Crystal record: Cd5HgS4Te2 (P1)

This crystal was derived from Zn3S2Te (Imm2; itself made from ZnS by substitution) by replacing 83.3% of the Zn by Cd in an ordered pattern, then replacing Zn by Hg.

How was it computed?
We optimised the atoms and lattice with plane-wave HSE06 in our DFT code. For comparison we relaxed it with r2SCAN (our DFT code).

Computing times, on virtual CPUs of a shared AMD EPYC server
Method | k-points | One run
HSE06 (our DFT code) | 2×2×2 | 70 s on 1 CPU
r2SCAN (our DFT code) | 4×5×4 | 2.1 min on 2 CPUs
r2SCAN+SOC (our DFT code) | 4×5×4 | 2.2 min on 6 CPUs
One run is the wall time to compute the 12-atom cell from scratch, at fixed geometry with those k-points, plus any analysis of its bands, orbitals and charges, which differs between methods. Semilocal runs correct the energies, forces and stresses of HSE06 (our DFT code) for a coarse k-mesh, and a single run's time leaves them out.

Spin-orbit coupling is left out of the properties listed below, though the crystal holds Hg and Te. The formation energy's elemental references include the S8 molecule. The HSE06 k-mesh is coarse, which can put its gap about 0.05 eV off.

Where are the atoms?
data_Cd5HgS4Te2
_symmetry_space_group_name_H-M 'P1'
_symmetry_Int_Tables_number 1
_cell_length_a 7.472
_cell_length_b 7.472
_cell_length_c 7.489
_cell_angle_alpha 60.11
_cell_angle_beta 80.54
_cell_angle_gamma 70.68
loop_
_atom_site_label
_atom_site_fract_x
_atom_site_fract_y
_atom_site_fract_z
S1 0.8754 0.0444 0.6611
S2 0.3736 0.5428 0.6622
S3 0.8754 0.7042 0.3408
S4 0.3747 0.2053 0.3403
Cd1 0.9795 0.9813 0.0018
Cd2 0.4822 0.4792 0.0008
Cd3 0.0081 0.6886 0.6427
Cd4 0.5113 0.1895 0.64
Hg1 0.5056 0.8295 0.3529
Cd5 0.01 0.33 0.3598
Te1 0.8778 0.377 0.0016
Te2 0.3764 0.8781 0.9962

What does the calculation predict?
Method | Band gap (eV) | Formation energy (eV/atom) | Volume per atom (Å³) | Harmonic-mean electron mass (m_e)
HSE06 | 1.15 | −0.619 | 28.51 | n/a
r2SCAN | 0.69 | −0.626 | 28.44 | 0.099

In HSE06 the gap is direct. Local-orbital LDA in the program GPAW disagrees on the band gap, giving 0.08 eV. WC in the program Quantum ESPRESSO disagrees on the band gap, giving 0.13 eV. The hybrid RS-DDH+SOC in our DFT code has no result, as it needs a permittivity, and no sound one was reached.

What is known of its stability?
At 0 K, HSE06 finds no imaginary vibration at the zone centre.